Monoclinic CoCu2Al4 from first principles

The starting structure is that of Al (Fm-3m), with 2/7 of the Al replaced by Cu and 1/7 of the Al replaced by Co in one ordered arrangement.

r2SCAN: meta-GGA DFT (our DFT code), gave the structure
HSE06: hybrid DFT (our DFT code), at the r2SCAN geometry
PBEsol: plane-wave DFT (our DFT code), relaxed for itself
MACE-MPA-0: machine-learned potential, relaxed for itself

Computing times, on virtual CPUs of a shared AMD EPYC server
Method | k-points | One run
r2SCAN (our DFT code) | 14×14×5 | 93 s on 1 CPU
r2SCAN (VASP) | 14×14×5 | not given
PBEsol (our DFT code) | 14×14×5 | 73 s on 1 CPU
r2SCAN+rVV10 (our DFT code) | 14×14×5 | 65 s on 1 CPU
HSE06 (our DFT code) | 13×13×5 | 71 s on 8 CPUs
HISS (our DFT code) | 13×13×5 | 71 s on 8 CPUs
MACE-MPA-0 | n/a | under 1 s on 1 CPU
One run is the wall time to compute the 7-atom cell from scratch, at fixed geometry with those k-points, plus any analysis of its bands, orbitals and charges, which differs between methods.

The properties listed below are for a state with no moment on Co. HSE06 tends to make a metal's bands too wide and its moments too large, so a GGA is often nearer to measurement. The density of states is a broadened average over interpolated bands, and can be 20% or more from the value at the Fermi level itself.

Property | r2SCAN | HSE06 | PBEsol | MACE-MPA-0
Formation energy (eV/atom) | −0.077 | n/a | −0.110 | −0.135
Volume per atom (Å³) | 13.21 | n/a | 13.21 | 13.46
Bulk modulus (GPa) | n/a | n/a | n/a | 116
Density of states at E_F (states/eV per atom) | 0.46 | 0.31 | 0.51 | n/a
Highest phonon at Γ (cm⁻¹) | n/a | n/a | 410 | 364

It has no band gap in r2SCAN. It has none in HSE06 or HISS either. The force field EAM disagrees on the volume per atom, giving 14.59 Å³.

At 0 K, PBEsol finds almost no stiffness against one strain.

Monoclinic, C2/m (No. 12), with a = 8.333 Å, b = 2.779 Å, c = 8.001 Å, β = 93.1°
Al 4i (0.295, 0, 0.132), 4i (0.139, 0, 0.577)
Co 2a (0, 0, 0)
Cu 4i (0.578, 0, 0.282)